Relaxed structures: Sr2MgIn2

Films of Sr2MgIn2 with (100) faces were cut to different thicknesses. Each has the bulk's composition, and bare surfaces. Indices refer to the conventional cell of the ordered crystal (P4/mbm). The in-plane lattice was held at the bulk's, and all atoms relaxed.

Sr2MgIn2 (P4/mbm), relaxed in PBEsol:
{"group": "P4/mbm", "cell": {"a": 7.922, "c": 5.129}, "sites": [["In", "4h", 0.1322, 0.3678, 0.5], ["Mg", "2b", 0, 0, 0.5], ["Sr", "4g", 0.1699, 0.6699, 0]]}

Sr2MgIn2 (P4/mbm), relaxed in r2SCAN+D3(BJ):
{"group": "P4/mbm", "cell": {"a": 7.948, "c": 5.182}, "sites": [["In", "4h", 0.1325, 0.3675, 0.5], ["Mg", "2b", 0, 0, 0.5], ["Sr", "4g", 0.1696, 0.6696, 0]]}

The (100) surface of Sr2MgIn2 (P4/mbm), 7.9 Å film, relaxed in r2SCAN:
10
Lattice="8.008 0 0 0 5.2102 0 0 0 19.6538" pbc="T T F"
Sr 6.591 0 6.452
In 1.204 2.605 6.844
Mg 3.913 2.605 8.141
In 6.871 2.605 8.658
Sr 1.441 0 9.143
Sr 5.445 0 10.511
In 2.867 2.605 10.996
Mg 7.917 2.605 11.512
In 5.208 2.605 12.81
Sr 2.587 0 13.202

The (100) surface of Sr2MgIn2 (P4/mbm), 7.9 Å film, relaxed in PBEsol:
10
Lattice="7.9224 0 0 0 5.129 0 0 0 19.6538" pbc="T T F"
Sr 6.486 0 6.508
In 1.189 2.564 6.856
Mg 3.89 2.564 8.129
In 6.817 2.564 8.702
Sr 1.424 0 9.151
Sr 5.385 0 10.503
In 2.856 2.564 10.951
Mg 7.851 2.564 11.525
In 5.151 2.564 12.798
Sr 2.525 0 13.146

The (100) surface of Sr2MgIn2 (P4/mbm), 7.9 Å film, relaxed in r2SCAN+D3(BJ):
10
Lattice="7.9482 0 0 0 5.182 0 0 0 19.6538" pbc="T T F"
Sr 6.514 0 6.457
In 1.204 2.591 6.837
Mg 3.891 2.591 8.144
In 6.828 2.591 8.663
Sr 1.433 0 9.14
Sr 5.407 0 10.514
In 2.854 2.591 10.991
Mg 7.865 2.591 11.51
In 5.179 2.591 12.817
Sr 2.54 0 13.197

The (100) surface of Sr2MgIn2 (P4/mbm), 11.9 Å film, relaxed in r2SCAN:
15
Lattice="8.008 0 0 0 5.2102 0 0 0 23.6149" pbc="T T F"
Sr 6.65 0 6.397
In 1.315 2.605 6.804
Mg 4.024 2.605 8.013
In 6.936 2.605 8.567
Sr 1.392 0 9.16
Sr 5.453 0 10.435
In 2.917 2.605 10.798
Mg 0 2.605 11.807
In 5.091 2.605 12.817
Sr 2.555 0 13.18
Sr 6.616 0 14.454
In 1.072 2.605 15.048
Mg 3.984 2.605 15.602
In 6.693 2.605 16.811
Sr 1.358 0 17.217

The (100) surface of Sr2MgIn2 (P4/mbm), 11.9 Å film, relaxed in PBEsol:
15
Lattice="7.9224 0 0 0 5.129 0 0 0 23.6149" pbc="T T F"
Sr 6.591 0 6.5
In 1.335 2.564 6.852
Mg 4.038 2.564 8.049
In 6.929 2.564 8.687
Sr 1.415 0 9.177
Sr 5.405 0 10.46
In 2.891 2.564 10.797
Mg 0 2.564 11.807
In 5.031 2.564 12.818
Sr 2.517 0 13.155
Sr 6.507 0 14.438
In 0.994 2.564 14.928
Mg 3.885 2.564 15.566
In 6.587 2.564 16.763
Sr 1.331 0 17.115

The (100) surface of Sr2MgIn2 (P4/mbm), 11.9 Å film, relaxed in r2SCAN+D3(BJ):
15
Lattice="7.9482 0 0 0 5.182 0 0 0 23.6149" pbc="T T F"
Sr 6.576 0 6.418
In 1.313 2.591 6.81
Mg 4.002 2.591 8.031
In 6.894 2.591 8.594
Sr 1.383 0 9.166
Sr 5.418 0 10.446
In 2.892 2.591 10.802
Mg 0 2.591 11.807
In 5.056 2.591 12.813
Sr 2.53 0 13.169
Sr 6.565 0 14.449
In 1.054 2.591 15.021
Mg 3.947 2.591 15.584
In 6.635 2.591 16.805
Sr 1.372 0 17.197

The (100) surface of Sr2MgIn2 (P4/mbm), 15.8 Å film, relaxed in r2SCAN:
20
Lattice="8.008 0 0 0 5.2102 0 0 0 27.5759" pbc="T T F"
Sr 6.608 0 6.346
In 1.248 2.605 6.777
Mg 3.968 2.605 7.94
In 6.876 2.605 8.543
Sr 1.347 0 9.122
Sr 5.403 0 10.37
In 2.885 2.605 10.738
Mg 8.005 2.605 11.836
In 5.075 2.605 12.761
Sr 2.628 0 13.147
Sr 6.632 0 14.429
In 1.071 2.605 14.815
Mg 4.001 2.605 15.74
In 6.889 2.605 16.838
Sr 1.399 0 17.206
Sr 5.351 0 18.454
In 2.873 2.605 19.033
Mg 7.972 2.605 19.636
In 5.252 2.605 20.799
Sr 2.604 0 21.23

The (100) surface of Sr2MgIn2 (P4/mbm), 15.8 Å film, relaxed in PBEsol:
20
Lattice="7.9224 0 0 0 5.129 0 0 0 27.5759" pbc="T T F"
Sr 6.518 0 6.493
In 1.247 2.564 6.866
Mg 3.961 2.564 8.014
In 6.844 2.564 8.704
Sr 1.347 0 9.18
Sr 5.337 0 10.433
In 2.847 2.564 10.779
Mg 7.892 2.564 11.824
In 4.997 2.564 12.81
Sr 2.583 0 13.151
Sr 6.544 0 14.425
In 1.035 2.564 14.765
Mg 3.931 2.564 15.752
In 6.808 2.564 16.796
Sr 1.375 0 17.143
Sr 5.308 0 18.396
In 2.883 2.564 18.872
Mg 0 2.564 19.562
In 5.208 2.564 20.71
Sr 2.557 0 21.083

The (100) surface of Sr2MgIn2 (P4/mbm), 15.8 Å film, relaxed in r2SCAN+D3(BJ):
20
Lattice="7.9482 0 0 0 5.182 0 0 0 27.5759" pbc="T T F"
Sr 6.534 0 6.388
In 1.245 2.591 6.803
Mg 3.946 2.591 7.975
In 6.835 2.591 8.596
Sr 1.339 0 9.145
Sr 5.366 0 10.4
In 2.861 2.591 10.759
Mg 7.941 2.591 11.837
In 5.039 2.591 12.778
Sr 2.608 0 13.148
Sr 6.582 0 14.427
In 1.065 2.591 14.798
Mg 3.967 2.591 15.739
In 6.835 2.591 16.817
Sr 1.392 0 17.176
Sr 5.314 0 18.431
In 2.861 2.591 18.98
Mg 7.92 2.591 19.601
In 5.219 2.591 20.773
Sr 2.56 0 21.187
